Relaxed structures: La4NiO8

A uniaxial stress strained La4NiO8 along [001]. Positive strain is tensile. Indices refer to the conventional cell of the ordered crystal (Cmmm). The atoms and the rest of the lattice relaxed, so that the only stress is the imposed one.

La4NiO8 (Cmmm), -1% uniaxial strain along [001], relaxed in r2SCAN (VASP):
{"group": "Cmmm", "cell": {"a": 5.32, "b": 12.746, "c": 5.254}, "sites": [["La", "4i", 0, 0.1336, 0], ["La", "4j", 0, 0.3677, 0.5], ["Ni", "2d", 0, 0, 0.5], ["O", "4i", 0, 0.3123, 0], ["O", "4j", 0, 0.157, 0.5], ["O", "8o", 0.2491, 0, 0.2607]]}

La4NiO8 (Cmmm), -1% uniaxial strain along [001], relaxed in PBEsol (VASP):
{"group": "Cmmm", "cell": {"a": 5.279, "b": 12.628, "c": 5.201}, "sites": [["La", "4i", 0, 0.1334, 0], ["La", "4j", 0, 0.3671, 0.5], ["Ni", "2d", 0, 0, 0.5], ["O", "4i", 0, 0.3131, 0], ["O", "4j", 0, 0.1582, 0.5], ["O", "8o", 0.2488, 0.5, 0.2589]]}

La4NiO8 (Cmmm), -0.5% uniaxial strain along [001], relaxed in r2SCAN (VASP):
{"group": "Cmmm", "cell": {"a": 5.312, "b": 12.725, "c": 5.281}, "sites": [["La", "4i", 0, 0.1335, 0], ["La", "4j", 0, 0.3676, 0.5], ["Ni", "2d", 0, 0, 0.5], ["O", "4i", 0, 0.3123, 0], ["O", "4j", 0, 0.1573, 0.5], ["O", "8o", 0.2491, 0, 0.2613]]}

La4NiO8 (Cmmm), -0.5% uniaxial strain along [001], relaxed in PBEsol (VASP):
{"group": "Cmmm", "cell": {"a": 5.27, "b": 12.608, "c": 5.228}, "sites": [["La", "4i", 0, 0.1333, 0], ["La", "4j", 0, 0.367, 0.5], ["Ni", "2d", 0, 0, 0.5], ["O", "4i", 0, 0.3131, 0], ["O", "4j", 0, 0.1584, 0.5], ["O", "8o", 0.2488, 0.5, 0.2595]]}

La4NiO8 (Cmmm), +0.5% uniaxial strain along [001], relaxed in r2SCAN (VASP):
{"group": "Cmmm", "cell": {"a": 5.296, "b": 12.684, "c": 5.334}, "sites": [["La", "4i", 0, 0.1335, 0], ["La", "4j", 0, 0.3672, 0.5], ["Ni", "2d", 0, 0, 0.5], ["O", "4i", 0, 0.3122, 0], ["O", "4j", 0, 0.1577, 0.5], ["O", "8o", 0.2491, 0, 0.2627]]}

La4NiO8 (Cmmm), +0.5% uniaxial strain along [001], relaxed in PBEsol (VASP):
{"group": "Cmmm", "cell": {"a": 5.254, "b": 12.568, "c": 5.28}, "sites": [["La", "4i", 0, 0.1333, 0], ["La", "4j", 0, 0.3667, 0.5], ["Ni", "2d", 0, 0, 0.5], ["O", "4i", 0, 0.3131, 0], ["O", "4j", 0, 0.1588, 0.5], ["O", "8o", 0.2489, 0.5, 0.2608]]}

La4NiO8 (Cmmm), +1% uniaxial strain along [001], relaxed in r2SCAN (VASP):
{"group": "Cmmm", "cell": {"a": 5.288, "b": 12.664, "c": 5.36}, "sites": [["La", "4i", 0, 0.1335, 0], ["La", "4j", 0, 0.3671, 0.5], ["Ni", "2d", 0, 0, 0.5], ["O", "4i", 0, 0.3122, 0], ["O", "4j", 0, 0.1579, 0.5], ["O", "8o", 0.2491, 0, 0.2633]]}

La4NiO8 (Cmmm), +1% uniaxial strain along [001], relaxed in PBEsol (Quantum ESPRESSO):
{"group": "Cmmm", "cell": {"a": 5.25, "b": 12.568, "c": 5.312}, "sites": [["La", "4i", 0, 0.1333, 0], ["La", "4j", 0, 0.3666, 0.5], ["Ni", "2d", 0, 0, 0.5], ["O", "4i", 0, 0.3132, 0], ["O", "4j", 0, 0.1586, 0.5], ["O", "8o", 0.2492, 0.5, 0.2616]]}

La4NiO8 (Cmmm), +1% uniaxial strain along [001], other dimensions held, relaxed in r2SCAN (VASP):
{"group": "Cmmm", "cell": {"a": 5.304, "b": 12.704, "c": 5.36}, "sites": [["La", "4i", 0, 0.1335, 0], ["La", "4j", 0, 0.3674, 0.5], ["Ni", "2d", 0, 0, 0.5], ["O", "4i", 0, 0.3119, 0], ["O", "4j", 0, 0.1576, 0.5], ["O", "8o", 0.2488, 0, 0.2634]]}

La4NiO8 (Cmmm), +1% uniaxial strain along [001], other dimensions held, relaxed in PBEsol (Quantum ESPRESSO):
{"group": "Cmmm", "cell": {"a": 5.267, "b": 12.606, "c": 5.312}, "sites": [["La", "4i", 0, 0.1333, 0], ["La", "4j", 0, 0.3669, 0.5], ["Ni", "2d", 0, 0, 0.5], ["O", "4i", 0, 0.3129, 0], ["O", "4j", 0, 0.1583, 0.5], ["O", "8o", 0.2495, 0.5, 0.2617]]}
